LaTaFeSn2 (Cmme)

This crystal was derived from LaTa2Ge2 (I4/mmm) by replacing Ge by Sn, then making a 1 + 1 superlattice of Ta and Fe (110) planes (on the ordered crystal's own axes).

We optimised the atoms and lattice with plane-wave r2SCAN in VASP, keeping the symmetry. We then ran BEEF-vdW (VASP) on the result. For comparison we relaxed it with PBEsol (VASP) and the machine-learned potential SevenNet-l3i5.

Computing times, on virtual CPUs of a shared Intel Xeon server
Method | k-points | One run
r2SCAN (VASP) | 6×6×6 | not given
r2SCAN (GPAW) | 6×6×6 | 29 min on 8 CPUs
PBEsol (VASP) | 6×6×6 | not given
BEEF-vdW (VASP) | 6×6×6 | not given
SevenNet-l3i5 | n/a | under 1 s on 1 CPU
PBEsol+DMFT (w2dynamics) | 6×6×6 | not given
One run is the wall time to compute the 10-atom cell from scratch, at fixed geometry with those k-points, plus any analysis of its bands, orbitals and charges, which differs between methods. DMFT's k-points and times are for primitive cells, which can have fewer atoms, and one run covers its bands and all the iterations of its loop.

A machine-learned potential finds that this structure, once disturbed, distorts and gains at least 17 meV per atom. r2SCAN tends to overstate a metal's moments. BEEF-vdW is a GGA with nonlocal correlation for dispersion forces, fitted with surface chemistry in mind. The density of states is a broadened average over interpolated bands, and can be 20% or more from the value at the Fermi level itself. The spins were started parallel, and another order may lie lower.

Method | Formation energy (eV/atom) | Spin moment per atom (μB) | Volume per atom (Å³) | Density of states within 0.4 eV of E_F (states/eV per atom)
r2SCAN | −0.192 | 0.48 | 23.30 | 0.55
PBEsol | −0.163 | 0.48 | 22.22 | 0.73
SevenNet-l3i5 | −0.170 | n/a | 22.57 | n/a
BEEF-vdW | n/a | 0.48 | n/a | 0.72

It has no band gap in r2SCAN, and the states at the Fermi level are mainly Ta d and Fe d. Dynamical mean-field theory (PBEsol+DMFT in w2dynamics; U = 6.6 eV and J = 0.82 eV on Fe d; no 4f states) describes the paramagnet at 600 K. Such results depend on U and J. The paramagnet is a bad metal, in which d electrons of Fe scatter too strongly to form quasiparticles, so it has no mass enhancement. It has unscreened d moments of up to 2.4 μB.

At 0 K, SevenNet-l3i5 finds it unstable, with imaginary vibration at the zone centre (down to 71i cm⁻¹).

{"space_group": "Cmme (No. 67)", "abc_angstrom": [6.038, 12.616, 6.119], "angles": [90, 90, 90], "sites": [["Sn", "8m", 0, 0.1344, 0.2655], ["La", "4g", 0, 0.75, 0.2405], ["Fe", "4b", 0.25, 0, 0.5], ["Ta", "4a", 0.25, 0, 0]]}